Relaxed structures: W2Mo

Films of W2Mo with (001) faces were cut to different thicknesses. Each has the bulk's composition, and bare surfaces. The in-plane lattice was held at the bulk's, and all atoms relaxed.

The (001) surface of W2Mo (I4/mmm), 9.5 Å film, relaxed in PBEsol (GPAW):
6
Lattice="3.1448 0 0 0 3.1448 0 0 0 20.875" pbc="T T F"
W 0 0 6.679
Mo 1.572 1.572 8.049
W 0 0 9.665
W 1.572 1.572 11.21
Mo 0 0 12.826
W 1.572 1.572 14.196
